Relaxed structures: ZrNbMo2S8

In ZrNbMo2S8, one Mo atom in 6 (site 2 of 2) was replaced by Fe, In or Sb. All runs used one cell of 36 atoms, in which the atoms and the lattice relaxed.

ZrNbMo2S8 (P3m1), relaxed in PBE+D3(BJ) (VASP):
{"group": "P3m1", "cell": {"a": 3.28, "c": 23.963}, "sites": [["Mo", "1a", 0, 0, 0.3755], ["Mo", "1b", "1/3", "2/3", 0.6228], ["Nb", "1b", "1/3", "2/3", 0.1268], ["S", "1a", 0, 0, 0.0615], ["S", "1a", 0, 0, 0.1926], ["S", "1a", 0, 0, 0.5593], ["S", "1a", 0, 0, 0.6863], ["S", "1b", "1/3", "2/3", 0.3119], ["S", "1b", "1/3", "2/3", 0.4389], ["S", "1b", "1/3", "2/3", 0.8059], ["S", "1b", "1/3", "2/3", 0.9435], ["Zr", "1a", 0, 0, 0.875]]}

Fe substituting for Mo (site 2 of 2) in ZrNbMo2S8 (P3m1), 1 in 6, spin-polarized, relaxed in PBE+D3(BJ) (VASP):
{"group": "P31m", "cell": {"a": 5.688, "c": 23.752}, "sites": [["Fe", "1a", 0, 0, 0.3749], ["Mo", "2b", "1/3", "2/3", 0.3748], ["Mo", "3c", 0, 0.3335, 0.621], ["Nb", "3c", 0, 0.3334, 0.1288], ["S", "1a", 0, 0, 0.063], ["S", "1a", 0, 0, 0.1949], ["S", "1a", 0, 0, 0.5572], ["S", "1a", 0, 0, 0.6851], ["S", "2b", "1/3", "2/3", 0.0631], ["S", "2b", "1/3", "2/3", 0.1953], ["S", "2b", "1/3", "2/3", 0.5569], ["S", "2b", "1/3", "2/3", 0.6851], ["S", "3c", 0, 0.3202, 0.3134], ["S", "3c", 0, 0.3204, 0.436], ["S", "3c", 0, 0.3328, 0.9444], ["S", "3c", 0, 0.3339, 0.8057], ["Zr", "1a", 0, 0, 0.875], ["Zr", "2b", "1/3", "2/3", 0.8756]]}

In substituting for Mo (site 2 of 2) in ZrNbMo2S8 (P3m1), 1 in 6, relaxed in PBE+D3(BJ) (VASP):
{"group": "P31m", "cell": {"a": 5.76, "c": 23.85}, "sites": [["In", "1a", 0, 0, 0.6249], ["Mo", "2b", "1/3", "2/3", 0.6243], ["Mo", "3c", 0, 0.6667, 0.3771], ["Nb", "3c", 0, 0.6667, 0.8734], ["S", "1a", 0, 0, 0.3139], ["S", "1a", 0, 0, 0.4405], ["S", "1a", 0, 0, 0.8076], ["S", "1a", 0, 0, 0.9384], ["S", "2b", "1/3", "2/3", 0.3138], ["S", "2b", "1/3", "2/3", 0.4401], ["S", "2b", "1/3", "2/3", 0.8083], ["S", "2b", "1/3", "2/3", 0.9385], ["S", "3c", 0, 0.6292, 0.6905], ["S", "3c", 0, 0.6308, 0.5582], ["S", "3c", 0, 0.6666, 0.1939], ["S", "3c", 0, 0.6667, 0.0569], ["Zr", "1a", 0, 0, 0.1251], ["Zr", "2b", "1/3", "2/3", 0.125]]}

Sb substituting for Mo (site 2 of 2) in ZrNbMo2S8 (P3m1), 1 in 6, relaxed in PBE+D3(BJ) (VASP):
{"group": "P31m", "cell": {"a": 5.78, "c": 23.807}, "sites": [["Mo", "2b", "1/3", "2/3", 0.3755], ["Mo", "3c", 0, 0.3332, 0.6228], ["Nb", "3c", 0, 0.3331, 0.1268], ["S", "1a", 0, 0, 0.0619], ["S", "1a", 0, 0, 0.1926], ["S", "1a", 0, 0, 0.5594], ["S", "1a", 0, 0, 0.686], ["S", "2b", "1/3", "2/3", 0.0619], ["S", "2b", "1/3", "2/3", 0.192], ["S", "2b", "1/3", "2/3", 0.5598], ["S", "2b", "1/3", "2/3", 0.686], ["S", "3c", 0, 0.3332, 0.9431], ["S", "3c", 0, 0.3335, 0.8063], ["S", "3c", 0, 0.3682, 0.4409], ["S", "3c", 0, 0.3695, 0.3099], ["Sb", "1a", 0, 0, 0.3749], ["Zr", "1a", 0, 0, 0.875], ["Zr", "2b", "1/3", "2/3", 0.8751]]}
